Relaxed structures: Ti2RuNi2Al5

In Ti2RuNi2Al5, every Al atom was replaced by Si, Ga, Ag or Pt. Each began in the structure of Ti2RuNi2Al5, and the atoms and the lattice relaxed within its symmetry.

Ti2RuNi2Al5 (P4/mmm), relaxed in PBEsol:
{"group": "P4/mmm", "cell": {"a": 2.899, "c": 16.33}, "sites": [["Al", "1d", 0.5, 0.5, 0.5], ["Al", "2h", 0.5, 0.5, 0.0904], ["Al", "2h", 0.5, 0.5, 0.2644], ["Ni", "2g", 0, 0, 0.1789], ["Ru", "1a", 0, 0, 0], ["Ti", "2g", 0, 0, 0.3794]]}

Ti2RuNi2Al5 (P4/mmm), relaxed in r2SCAN+rVV10:
{"group": "P4/mmm", "cell": {"a": 2.901, "c": 16.373}, "sites": [["Al", "1d", 0.5, 0.5, 0.5], ["Al", "2h", 0.5, 0.5, 0.0897], ["Al", "2h", 0.5, 0.5, 0.2631], ["Ni", "2g", 0, 0, 0.1778], ["Ru", "1a", 0, 0, 0], ["Ti", "2g", 0, 0, 0.3784]]}

Ti2RuNi2Si5 (P4/mmm), unstable to distortion according to a learned potential, relaxed in PBEsol:
{"group": "P4/mmm", "cell": {"a": 2.837, "c": 15.689}, "sites": [["Ni", "2g", 0, 0, 0.181], ["Ru", "1a", 0, 0, 0], ["Si", "1d", 0.5, 0.5, 0.5], ["Si", "2h", 0.5, 0.5, 0.0947], ["Si", "2h", 0.5, 0.5, 0.268], ["Ti", "2g", 0, 0, 0.3833]]}

Ti2RuNi2Ga5 (P4/mmm), relaxed in PBEsol:
{"group": "P4/mmm", "cell": {"a": 2.896, "c": 16.188}, "sites": [["Ga", "1d", 0.5, 0.5, 0.5], ["Ga", "2h", 0.5, 0.5, 0.0941], ["Ga", "2h", 0.5, 0.5, 0.2702], ["Ni", "2g", 0, 0, 0.1822], ["Ru", "1a", 0, 0, 0], ["Ti", "2g", 0, 0, 0.3807]]}

Ti2RuNi2Ag5 (P4/mmm), spin-polarized, unstable to distortion according to a learned potential, relaxed in PBEsol:
{"group": "P4/mmm", "cell": {"a": 2.716, "c": 20.1}, "sites": [["Ag", "1d", 0.5, 0.5, 0.5], ["Ag", "2h", 0.5, 0.5, 0.1034], ["Ag", "2h", 0.5, 0.5, 0.2861], ["Ni", "2g", 0, 0, 0.1947], ["Ru", "1a", 0, 0, 0], ["Ti", "2g", 0, 0, 0.3928]]}

Ti2RuNi2Pt5 (P4/mmm), spin-polarized, relaxed in PBEsol:
{"group": "P4/mmm", "cell": {"a": 2.732, "c": 18.613}, "sites": [["Ni", "2g", 0, 0, 0.195], ["Pt", "1d", 0.5, 0.5, 0.5], ["Pt", "2h", 0.5, 0.5, 0.1008], ["Pt", "2h", 0.5, 0.5, 0.292], ["Ru", "1a", 0, 0, 0], ["Ti", "2g", 0, 0, 0.3949]]}

Ti2RuNi2Pt5 (P4/mmm), spin-polarized, relaxed in r2SCAN+rVV10:
{"group": "P4/mmm", "cell": {"a": 2.749, "c": 18.598}, "sites": [["Ni", "2g", 0, 0, 0.1948], ["Pt", "1d", 0.5, 0.5, 0.5], ["Pt", "2h", 0.5, 0.5, 0.101], ["Pt", "2h", 0.5, 0.5, 0.292], ["Ru", "1a", 0, 0, 0], ["Ti", "2g", 0, 0, 0.3945]]}

Ti2RuNi2Pt5 (P4/mmm), held on the lattice of Ti2RuNi2Al5, relaxed in r2SCAN:
{"group": "P4/mmm", "cell": {"a": 2.906, "c": 16.405}, "sites": [["Ni", "2g", 0, 0, 0.1947], ["Pt", "1d", 0.5, 0.5, 0.5], ["Pt", "2h", 0.5, 0.5, 0.1051], ["Pt", "2h", 0.5, 0.5, 0.2903], ["Ru", "1a", 0, 0, 0], ["Ti", "2g", 0, 0, 0.3898]]}

Ti2RuNi2Pt5 (P4/mmm), held on the lattice of Ti2RuNi2Al5, relaxed in PBEsol:
{"group": "P4/mmm", "cell": {"a": 2.899, "c": 16.33}, "sites": [["Ni", "2g", 0, 0, 0.1951], ["Pt", "1d", 0.5, 0.5, 0.5], ["Pt", "2h", 0.5, 0.5, 0.105], ["Pt", "2h", 0.5, 0.5, 0.2902], ["Ru", "1a", 0, 0, 0], ["Ti", "2g", 0, 0, 0.3902]]}
